Relaxed structures: NbCuSe2

In NbCuSe2, every Nb atom was replaced by V, Ta or W. Each began in the structure of NbCuSe2, and the atoms and the lattice relaxed within its symmetry.

NbCuSe2 (P63mc), relaxed in HSE06:
{"group": "P6_3mc", "cell": {"a": 3.517, "c": 13.995}, "sites": [["Cu", "2b", "1/3", "2/3", 0.998], ["Nb", "2b", "1/3", "2/3", 0.2157], ["Se", "2b", "1/3", "2/3", 0.5969], ["Se", "2b", "1/3", "2/3", 0.8311]]}

NbCuSe2 (P63mc), relaxed in HISS:
{"group": "P6_3mc", "cell": {"a": 3.508, "c": 13.976}, "sites": [["Cu", "2b", "1/3", "2/3", 0.9976], ["Nb", "2b", "1/3", "2/3", 0.2158], ["Se", "2b", "1/3", "2/3", 0.5973], ["Se", "2b", "1/3", "2/3", 0.831]]}

VCuSe2 (P63mc), relaxed in PBEsol:
{"group": "P6_3mc", "cell": {"a": 3.387, "c": 13.554}, "sites": [["Cu", "2b", "1/3", "2/3", 0.997], ["Se", "2b", "1/3", "2/3", 0.601], ["Se", "2b", "1/3", "2/3", 0.8276], ["V", "2b", "1/3", "2/3", 0.216]]}

VCuSe2 (P63mc), relaxed in HSE06:
{"group": "P6_3mc", "cell": {"a": 3.39, "c": 13.822}, "sites": [["Cu", "2b", "1/3", "2/3", 0.9945], ["Se", "2b", "1/3", "2/3", 0.6047], ["Se", "2b", "1/3", "2/3", 0.8258], ["V", "2b", "1/3", "2/3", 0.2167]]}

VCuSe2 (P63mc), relaxed in HISS (doubtful: the run may have ended in a false, metastable or unconverged electronic or spin state):
{"group": "P6_3mc", "cell": {"a": 3.447, "c": 13.687}, "sites": [["Cu", "2b", "1/3", "2/3", 0.9949], ["Se", "2b", "1/3", "2/3", 0.6046], ["Se", "2b", "1/3", "2/3", 0.8252], ["V", "2b", "1/3", "2/3", 0.217]]}

TaCuSe2 (P63mc), relaxed in r2SCAN:
{"group": "P6_3mc", "cell": {"a": 3.53, "c": 13.833}, "sites": [["Cu", "2b", "1/3", "2/3", 0.9997], ["Se", "2b", "1/3", "2/3", 0.5941], ["Se", "2b", "1/3", "2/3", 0.8323], ["Ta", "2b", "1/3", "2/3", 0.2154]]}

TaCuSe2 (P63mc), relaxed in PBEsol:
{"group": "P6_3mc", "cell": {"a": 3.491, "c": 13.774}, "sites": [["Cu", "2b", "1/3", "2/3", 0.9998], ["Se", "2b", "1/3", "2/3", 0.5938], ["Se", "2b", "1/3", "2/3", 0.8327], ["Ta", "2b", "1/3", "2/3", 0.2153]]}

TaCuSe2 (P63mc), relaxed in HSE06:
{"group": "P6_3mc", "cell": {"a": 3.503, "c": 14.046}, "sites": [["Cu", "2b", "1/3", "2/3", 0.9974], ["Se", "2b", "1/3", "2/3", 0.5972], ["Se", "2b", "1/3", "2/3", 0.8311], ["Ta", "2b", "1/3", "2/3", 0.2159]]}

TaCuSe2 (P63mc), relaxed in HISS:
{"group": "P6_3mc", "cell": {"a": 3.492, "c": 14.03}, "sites": [["Cu", "2b", "1/3", "2/3", 0.997], ["Se", "2b", "1/3", "2/3", 0.5977], ["Se", "2b", "1/3", "2/3", 0.831], ["Ta", "2b", "1/3", "2/3", 0.216]]}

WCuSe2 (P63mc), unstable to distortion according to a learned potential, relaxed in PBEsol:
{"group": "P6_3mc", "cell": {"a": 3.244, "c": 15.247}, "sites": [["Cu", "2b", "1/3", "2/3", 0.9851], ["Se", "2b", "1/3", "2/3", 0.6044], ["Se", "2b", "1/3", "2/3", 0.8308], ["W", "2b", "1/3", "2/3", 0.2213]]}

WCuSe2 (P63mc), unstable to distortion according to a learned potential, relaxed in HSE06:
{"group": "P6_3mc", "cell": {"a": 3.263, "c": 15.671}, "sites": [["Cu", "2b", "1/3", "2/3", 0.9814], ["Se", "2b", "1/3", "2/3", 0.6106], ["Se", "2b", "1/3", "2/3", 0.8278], ["W", "2b", "1/3", "2/3", 0.2218]]}

WCuSe2 (P63mc), unstable to distortion according to a learned potential, relaxed in HISS:
{"group": "P6_3mc", "cell": {"a": 3.257, "c": 15.633}, "sites": [["Cu", "2b", "1/3", "2/3", 0.9809], ["Se", "2b", "1/3", "2/3", 0.6113], ["Se", "2b", "1/3", "2/3", 0.8276], ["W", "2b", "1/3", "2/3", 0.2218]]}

VCuSe2 (P63mc), held on the lattice of NbCuSe2, relaxed in r2SCAN:
{"group": "P6_3mc", "cell": {"a": 3.553, "c": 13.795}, "sites": [["Cu", "2b", "1/3", "2/3", 0.9985], ["Se", "2b", "1/3", "2/3", 0.601], ["Se", "2b", "1/3", "2/3", 0.8262], ["V", "2b", "1/3", "2/3", 0.216]]}

VCuSe2 (P63mc), held on the lattice of NbCuSe2, relaxed in PBEsol:
{"group": "P6_3mc", "cell": {"a": 3.506, "c": 13.735}, "sites": [["Cu", "2b", "1/3", "2/3", 0.9986], ["Se", "2b", "1/3", "2/3", 0.6013], ["Se", "2b", "1/3", "2/3", 0.8261], ["V", "2b", "1/3", "2/3", 0.2156]]}

VCuSe2 (P63mc), held on the lattice of NbCuSe2, relaxed in HSE06:
{"group": "P6_3mc", "cell": {"a": 3.517, "c": 13.993}, "sites": [["Cu", "2b", "1/3", "2/3", 0.9957], ["Se", "2b", "1/3", "2/3", 0.6054], ["Se", "2b", "1/3", "2/3", 0.8241], ["V", "2b", "1/3", "2/3", 0.2164]]}

VCuSe2 (P63mc), held on the lattice of NbCuSe2, relaxed in HISS (doubtful: the run may have ended in a false, metastable or unconverged electronic or spin state):
{"group": "P6_3mc", "cell": {"a": 3.508, "c": 13.976}, "sites": [["Cu", "2b", "1/3", "2/3", 0.9939], ["Se", "2b", "1/3", "2/3", 0.606], ["Se", "2b", "1/3", "2/3", 0.8241], ["V", "2b", "1/3", "2/3", 0.2176]]}
